KLiAg2I4 (I222)

KLiAg2I4 was modelled from KLiAg2Br4 (I222) by replacing Br by I.

How was it computed?
Structure relaxed by PBEsol in the program VASP. Also run on that structure: the hybrid HSE06 (Quantum ESPRESSO). Relaxed separately: the machine-learned potential PET-OMat-S+D3(BJ).

Computing times, on virtual CPUs of a shared Intel Xeon server
Method | k-points | One run
PBEsol (VASP) | 5×5×5 | not given
MVS (VASP) | 5×5×5 | not given
DD-r2SCANH (VASP) | 3×3×3 | not given
HSE06 (Quantum ESPRESSO) | 3×3×3 | 17 min on 16 CPUs
PET-OMat-S+D3(BJ) | n/a | under 1 s on 1 CPU
One run is the wall time to compute the 8-atom cell from scratch, at fixed geometry with those k-points, plus any analysis of its bands, orbitals and charges, which differs between methods. One run of DD-r2SCANH (VASP) leaves out the run for its permittivity.

The HSE06 k-mesh misses a band edge, which was reached by a step of 0.29 eV along the PBEsol bands. Spin-orbit coupling is left out of the properties listed below, though the crystal holds I. The formation energy's elemental references include the I2 molecule.

What does the calculation predict?
Band gap (eV): PBEsol gives 1.52, HSE06 gives 2.62
Formation energy (eV/atom): PBEsol gives −0.890, PET-OMat-S+D3(BJ) gives −0.973
Volume per atom (Å³): PBEsol gives 33.81, PET-OMat-S+D3(BJ) gives 33.29
Harmonic-mean electron mass (m_e): PBEsol gives 0.420

In PBEsol the gap is indirect; the valence edge is mainly I p and Ag d; the conduction edge is mainly Ag s, I p and Ag d. Local-orbital LDA in the program SIESTA disagrees on the volume per atom, giving 30.07 Å³. MVS in the program VASP disagrees on the harmonic-mean electron mass, giving 0.533 m_e.

What is known of its stability?
At 0 K, PBEsol finds a vibration that is very soft or unstable, though local-orbital LDA in the program SIESTA finds no imaginary vibration at the zone centre.

Where are the atoms?
data_KLiAg2I4
_symmetry_space_group_name_H-M 'I222'
_symmetry_Int_Tables_number 23
_cell_length_a 7.521
_cell_length_b 8.168
_cell_length_c 8.805
_cell_angle_alpha 90
_cell_angle_beta 90
_cell_angle_gamma 90
loop_
_atom_site_label
_atom_site_fract_x
_atom_site_fract_y
_atom_site_fract_z
Li1 0 0 0.5
K1 0 0 0
I1 0.2182 0.1974 0.3305
Ag1 0 0.5 0.1629